Magnetic moments of Ti2Co2Cd (P4/mbm)

The starting structure is that of Ti2Ni2In (P42/mnm), with Ni replaced by Co, and In replaced by Cd.

Method
VASP relaxed the atoms and the lattice in PBE, with PBE PAW potentials (Ti_pv, Co, Cd), a 520 eV cutoff, Gaussian smearing of 0.1 eV and 4×4×5 k-points along the computed cell's own vectors. The spins are collinear and spin–orbit coupling is left out, so no moment has an orbital part. An atom's moment is the part within a sphere round it, so the atoms' moments needn't add up to the cell's.

Computing times, on virtual CPUs of a shared Intel Xeon server
Method | k-points | Work | Runs | Total CPU time
PBE (VASP) | 4×4×5 | 1 cell of 20 atoms, relaxed | 4 | 3.2 h
A total includes any relaxation, mostly from another method's geometry, and further runs for band edges, spin states, other properties or references, whose cells and meshes can differ.

The PBE formation energy is against the pure elements, each relaxed by the same method, and has no fitted corrections. In a test on known compounds, such values lay typically 0.05 eV per atom from measured enthalpies, and over 0.18 in one case of ten. It doesn't show whether the crystal is stable against other compounds.

Structure
The crystal is tetragonal (P4/mbm). Its 20-atom cell in extended XYZ format, in Å:
20
Lattice="7.1254 0 0 0 7.1254 0 0 0 5.7648" pbc="T T T"
Ti 1.105 1.105 0
Ti 4.668 2.458 2.882
Ti 2.458 4.668 2.882
Ti 6.02 6.02 0
Ti 4.668 2.458 0
Ti 6.02 6.02 2.882
Ti 1.105 1.105 2.882
Ti 2.458 4.668 0
Co 2.609 2.609 1.441
Co 6.171 0.954 4.324
Co 0.954 6.171 4.324
Co 4.517 4.517 1.441
Co 0.954 6.171 1.441
Co 6.171 0.954 1.441
Co 2.609 2.609 4.324
Co 4.517 4.517 4.324
Cd 3.563 0 1.441
Cd 3.563 0 4.324
Cd 0 3.563 1.441
Cd 0 3.563 4.324

Spin moments in μB, in the same order of atoms:
PBE: 0.00 0.00 0.00 0.00 0.00 0.00 0.00 0.00 0.00 0.00 0.00 0.00 0.00 0.00 0.00 0.00 0.00 0.00 0.00 0.00

Results
Net spin moment of the 20-atom cell: PBE gives 0.00 μB
Formation energy: PBE gives −0.245 eV/atom
Volume: PBE gives 14.63 Å³ per atom

In PBE the state given has no atom with a moment of 0.1 μB or more, and no gap or one of under 0.1 eV. Its spins started with sizes of 2.5 μB on Co. The crystal was first relaxed from a start with parallel spins, and two other patterns of signs were then tried at that geometry. Both ended with much the same moments as the first. An order that wasn't tried may lie lower. The relaxation kept the symmetry of the atoms and their starting spins. Any distortions of under 0.02 Å were then averaged out. The crystal started in the space group P42/mnm and ended in P4/mbm.